Relaxed structures: CaSb2SnO6

Shear strain was applied to CaSb2SnO6 between [1-100] and [0001]. The strain is the decrease of the right angle between them, in hundredths of a radian. Only the atoms relaxed in the strained cells.

CaSb2SnO6 (R3), +0.75% shear strain between [1-100] and [0001], relaxed in PBEsol:
10
Lattice="-1.7271 -5.1821 -2.9578 3.3959 -5.1629 0 -1.7271 -5.1821 2.9578" pbc="T T T"
O -0.392 -6.064 -1.453
O 1.111 -8.505 -1.449
O -1.848 -8.516 -0.259
Ca -0.065 -15.507 0.001
Sb -0.047 -12.4 0
Sn -0.028 -7.614 0
Sb -0.025 -4.705 0
O 1.419 -6.061 0.407
O -1.099 -6.062 1.043
O 0.66 -8.502 1.71

CaSb2SnO6 (R3), +1.5% shear strain between [1-100] and [0001], relaxed in PBEsol:
10
Lattice="-1.7465 -5.1885 -2.9578 3.3765 -5.1501 0 -1.7465 -5.1885 2.9578" pbc="T T T"
Ca 1.617 -10.319 -2.957
O -0.416 -6.065 -1.452
O 1.085 -8.502 -1.449
O -1.874 -8.523 -0.258
Sb -0.095 -12.4 0
Sn -0.056 -7.614 -0.001
Sb -0.05 -4.705 -0.001
O 1.396 -6.06 0.406
O -1.124 -6.061 1.042
O 0.633 -8.496 1.712

CaSb2SnO6 (R3), +2.25% shear strain between [1-100] and [0001], relaxed in PBEsol:
10
Lattice="-1.7659 -5.1949 -2.9578 3.3571 -5.1373 0 -1.7659 -5.1949 2.9578" pbc="T T T"
O -0.44 -6.067 -1.452
O 1.059 -8.5 -1.449
O -1.899 -8.531 -0.257
Sb -0.142 -12.401 -0.001
Sn -0.084 -7.613 -0.001
Ca 3.337 -5.119 0.002
Sb -0.075 -4.704 -0.001
O 1.373 -6.058 0.406
O -1.149 -6.061 1.039
O 0.606 -8.491 1.713
